Relaxed structures: NiTl2OsO6

In NiTl2OsO6, one Ni atom in 4 was replaced by Cr, Ga or In. All runs used one cell of 40 atoms, in which the atoms and the lattice relaxed.

NiTl2OsO6 (Fm-3m), spin-polarized, not the ground state, relaxed in r2SCAN+rVV10:
{"group": "Fm-3m", "cell": {"a": 7.886}, "sites": [["Ni", "4a", 0, 0, 0], ["O", "24e", 0, 0, 0.2627], ["Os", "4b", 0, 0, 0.5], ["Tl", "8c", 0.25, 0.25, 0.25]]}

Cr substituting for Ni in NiTl2OsO6 (Fm-3m), 1 in 4, spin-polarized, not the ground state, relaxed in r2SCAN:
{"group": "Pm-3m", "cell": {"a": 7.902}, "sites": [["Cr", "1a", 0, 0, 0], ["Ni", "3c", 0, 0.5, 0.5], ["O", "6e", 0, 0, 0.257], ["O", "6f", 0.2624, 0.5, 0.5], ["O", "12h", 0, 0.2365, 0.5], ["Os", "1b", 0.5, 0.5, 0.5], ["Os", "3d", 0, 0, 0.5], ["Tl", "8g", 0.2521, 0.2521, 0.2521]]}

Cr substituting for Ni in NiTl2OsO6 (Fm-3m), 1 in 4, spin-polarized, not the ground state, relaxed in PBEsol:
{"group": "Pm-3m", "cell": {"a": 7.846}, "sites": [["Cr", "1a", 0, 0, 0], ["Ni", "3c", 0, 0.5, 0.5], ["O", "6e", 0, 0, 0.2544], ["O", "6f", 0.2607, 0.5, 0.5], ["O", "12h", 0, 0.2387, 0.5], ["Os", "1b", 0.5, 0.5, 0.5], ["Os", "3d", 0, 0, 0.5], ["Tl", "8g", 0.2527, 0.2527, 0.2527]]}

Cr substituting for Ni in NiTl2OsO6 (Fm-3m), 1 in 4, spin-polarized, not the ground state, relaxed in r2SCAN+rVV10:
{"group": "Pm-3m", "cell": {"a": 7.866}, "sites": [["Cr", "1a", 0, 0, 0], ["Ni", "3c", 0, 0.5, 0.5], ["O", "6e", 0, 0, 0.2563], ["O", "6f", 0.2616, 0.5, 0.5], ["O", "12h", 0, 0.2374, 0.5], ["Os", "1b", 0.5, 0.5, 0.5], ["Os", "3d", 0, 0, 0.5], ["Tl", "8g", 0.2521, 0.2521, 0.2521]]}

Ga substituting for Ni in NiTl2OsO6 (Fm-3m), 1 in 4, spin-polarized, not the ground state, relaxed in r2SCAN:
{"group": "Pm-3m", "cell": {"a": 7.906}, "sites": [["Ga", "1a", 0, 0, 0], ["Ni", "3c", 0, 0.5, 0.5], ["O", "6e", 0, 0, 0.2572], ["O", "6f", 0.2626, 0.5, 0.5], ["O", "12h", 0, 0.2363, 0.5], ["Os", "1b", 0.5, 0.5, 0.5], ["Os", "3d", 0, 0, 0.5], ["Tl", "8g", 0.2518, 0.2518, 0.2518]]}

Ga substituting for Ni in NiTl2OsO6 (Fm-3m), 1 in 4, spin-polarized, not the ground state, relaxed in PBEsol:
{"group": "Pm-3m", "cell": {"a": 7.865}, "sites": [["Ga", "1a", 0, 0, 0], ["Ni", "3c", 0, 0.5, 0.5], ["O", "6e", 0, 0, 0.2571], ["O", "6f", 0.261, 0.5, 0.5], ["O", "12h", 0, 0.238, 0.5], ["Os", "1b", 0.5, 0.5, 0.5], ["Os", "3d", 0, 0, 0.5], ["Tl", "8g", 0.2522, 0.2522, 0.2522]]}

Ga substituting for Ni in NiTl2OsO6 (Fm-3m), 1 in 4, spin-polarized, not the ground state, relaxed in r2SCAN+rVV10:
{"group": "Pm-3m", "cell": {"a": 7.869}, "sites": [["Ga", "1a", 0, 0, 0], ["Ni", "3c", 0, 0.5, 0.5], ["O", "6e", 0, 0, 0.2567], ["O", "6f", 0.2617, 0.5, 0.5], ["O", "12h", 0, 0.2372, 0.5], ["Os", "1b", 0.5, 0.5, 0.5], ["Os", "3d", 0, 0, 0.5], ["Tl", "8g", 0.2518, 0.2518, 0.2518]]}

In substituting for Ni in NiTl2OsO6 (Fm-3m), 1 in 4, spin-polarized, not the ground state, relaxed in r2SCAN:
{"group": "Pm-3m", "cell": {"a": 7.991}, "sites": [["In", "1a", 0, 0, 0], ["Ni", "3c", 0, 0.5, 0.5], ["O", "6e", 0, 0, 0.2663], ["O", "6f", 0.2643, 0.5, 0.5], ["O", "12h", 0, 0.2348, 0.5], ["Os", "1b", 0.5, 0.5, 0.5], ["Os", "3d", 0, 0, 0.5], ["Tl", "8g", 0.2545, 0.2545, 0.2545]]}

In substituting for Ni in NiTl2OsO6 (Fm-3m), 1 in 4, spin-polarized, not the ground state, relaxed in PBEsol:
{"group": "Pm-3m", "cell": {"a": 7.947}, "sites": [["In", "1a", 0, 0, 0], ["Ni", "3c", 0, 0.5, 0.5], ["O", "6e", 0, 0, 0.2657], ["O", "6f", 0.2626, 0.5, 0.5], ["O", "12h", 0, 0.2366, 0.5], ["Os", "1b", 0.5, 0.5, 0.5], ["Os", "3d", 0, 0, 0.5], ["Tl", "8g", 0.2548, 0.2548, 0.2548]]}

In substituting for Ni in NiTl2OsO6 (Fm-3m), 1 in 4, spin-polarized, not the ground state, relaxed in r2SCAN+rVV10:
{"group": "Pm-3m", "cell": {"a": 7.951}, "sites": [["In", "1a", 0, 0, 0], ["Ni", "3c", 0, 0.5, 0.5], ["O", "6e", 0, 0, 0.2658], ["O", "6f", 0.2632, 0.5, 0.5], ["O", "12h", 0, 0.2359, 0.5], ["Os", "1b", 0.5, 0.5, 0.5], ["Os", "3d", 0, 0, 0.5], ["Tl", "8g", 0.2545, 0.2545, 0.2545]]}
